Relaxed structures: MgZn3O4

In MgZn3O4, every Mg atom was replaced by Ca or Cd. Each began in the structure of MgZn3O4, and the atoms and the lattice relaxed within its symmetry.

MgZn3O4 (P-43m), relaxed in PBE+D3(BJ) (SIESTA):
{"group": "P-43m", "cell": {"a": 4.585}, "sites": [["Mg", "1b", 0.5, 0.5, 0.5], ["O", "4e", 0.2509, 0.2509, 0.7491], ["Zn", "3d", 0, 0, 0.5]]}

CaZn3O4 (P-43m), relaxed in PBE (VASP):
{"group": "P-43m", "cell": {"a": 4.769}, "sites": [["Ca", "1b", 0.5, 0.5, 0.5], ["O", "4e", 0.2332, 0.2332, 0.7668], ["Zn", "3d", 0, 0, 0.5]]}

CaZn3O4 (P-43m), relaxed in PBE+D3(BJ) (SIESTA):
{"group": "P-43m", "cell": {"a": 4.727}, "sites": [["Ca", "1b", 0.5, 0.5, 0.5], ["O", "4e", 0.2328, 0.2328, 0.7672], ["Zn", "3d", 0, 0, 0.5]]}

CdZn3O4 (P-43m), relaxed in PBEsol (Quantum ESPRESSO):
{"group": "P-43m", "cell": {"a": 4.674}, "sites": [["Cd", "1b", 0.5, 0.5, 0.5], ["O", "4e", 0.2325, 0.2325, 0.7675], ["Zn", "3d", 0, 0, 0.5]]}

CdZn3O4 (P-43m), relaxed in PBE+D3(BJ) (SIESTA):
{"group": "P-43m", "cell": {"a": 4.695}, "sites": [["Cd", "1b", 0.5, 0.5, 0.5], ["O", "4e", 0.2328, 0.2328, 0.7672], ["Zn", "3d", 0, 0, 0.5]]}

CdZn3O4 (P-43m), held on the lattice of MgZn3O4, relaxed in PBEsol (Quantum ESPRESSO):
{"group": "P-43m", "cell": {"a": 4.553}, "sites": [["Cd", "1b", 0.5, 0.5, 0.5], ["O", "4e", 0.2317, 0.2317, 0.7683], ["Zn", "3d", 0, 0, 0.5]]}

CdZn3O4 (P-43m), held on the lattice of MgZn3O4, relaxed in PBE (VASP):
{"group": "P-43m", "cell": {"a": 4.62}, "sites": [["Cd", "1b", 0.5, 0.5, 0.5], ["O", "4e", 0.232, 0.232, 0.768], ["Zn", "3d", 0, 0, 0.5]]}

CdZn3O4 (P-43m), held on the lattice of MgZn3O4, relaxed in PBE+D3(BJ) (SIESTA):
{"group": "P-43m", "cell": {"a": 4.585}, "sites": [["Cd", "1b", 0.5, 0.5, 0.5], ["O", "4e", 0.2321, 0.2321, 0.7679], ["Zn", "3d", 0, 0, 0.5]]}
